Relaxed structures: MnCoZn2

Superlattices of MnCoZn2 and MnRhZn2 were built with (001) interfaces. Each has n planes of Co and then n of Rh, and n was varied. Each stands free: its atoms and lattice relaxed, so the two kinds of layer share one in-plane lattice. The two pure crystals are given unstrained, in the same structure.

MnCoZn2 (P4/mmm), spin-polarized, relaxed in r2SCAN (our DFT code):
{"group": "P4/mmm", "cell": {"a": 3.635, "c": 3.883}, "sites": [["Co", "1c", 0.5, 0.5, 0], ["Mn", "1a", 0, 0, 0], ["Zn", "2e", 0, 0.5, 0.5]]}

Mn2CoRhZn4 (P4/mmm), 1 + 1 superlattice, spin-polarized, relaxed in r2SCAN (our DFT code):
{"group": "P4/mmm", "cell": {"a": 3.71, "c": 7.772}, "sites": [["Co", "1d", 0.5, 0.5, 0.5], ["Mn", "1a", 0, 0, 0], ["Mn", "1b", 0, 0, 0.5], ["Rh", "1c", 0.5, 0.5, 0], ["Zn", "4i", 0, 0.5, 0.2536]]}

Mn2CoRhZn4 (P4/mmm), 2 + 2 superlattice, spin-polarized, relaxed in PBEsol (VASP):
{"group": "P4/mmm", "cell": {"a": 3.705, "c": 14.927}, "sites": [["Co", "2h", 0.5, 0.5, 0.3783], ["Mn", "2g", 0, 0, 0.1287], ["Mn", "2g", 0, 0, 0.3789], ["Rh", "2h", 0.5, 0.5, 0.1282], ["Zn", "2e", 0, 0.5, 0.5], ["Zn", "2f", 0, 0.5, 0], ["Zn", "4i", 0, 0.5, 0.2568]]}

Mn2CoRhZn4 (P4/mmm), 2 + 2 superlattice, spin-polarized, relaxed in r2SCAN (our DFT code):
{"group": "P4/mmm", "cell": {"a": 3.712, "c": 15.521}, "sites": [["Co", "2h", 0.5, 0.5, 0.3764], ["Mn", "2g", 0, 0, 0.1272], ["Mn", "2g", 0, 0, 0.3774], ["Rh", "2h", 0.5, 0.5, 0.1262], ["Zn", "2e", 0, 0.5, 0.5], ["Zn", "2f", 0, 0.5, 0], ["Zn", "4i", 0, 0.5, 0.2538]]}

MnRhZn2 (P4/mmm), spin-polarized, relaxed in r2SCAN (our DFT code):
{"group": "P4/mmm", "cell": {"a": 3.818, "c": 3.78}, "sites": [["Mn", "1a", 0, 0, 0], ["Rh", "1c", 0.5, 0.5, 0], ["Zn", "2e", 0, 0.5, 0.5]]}
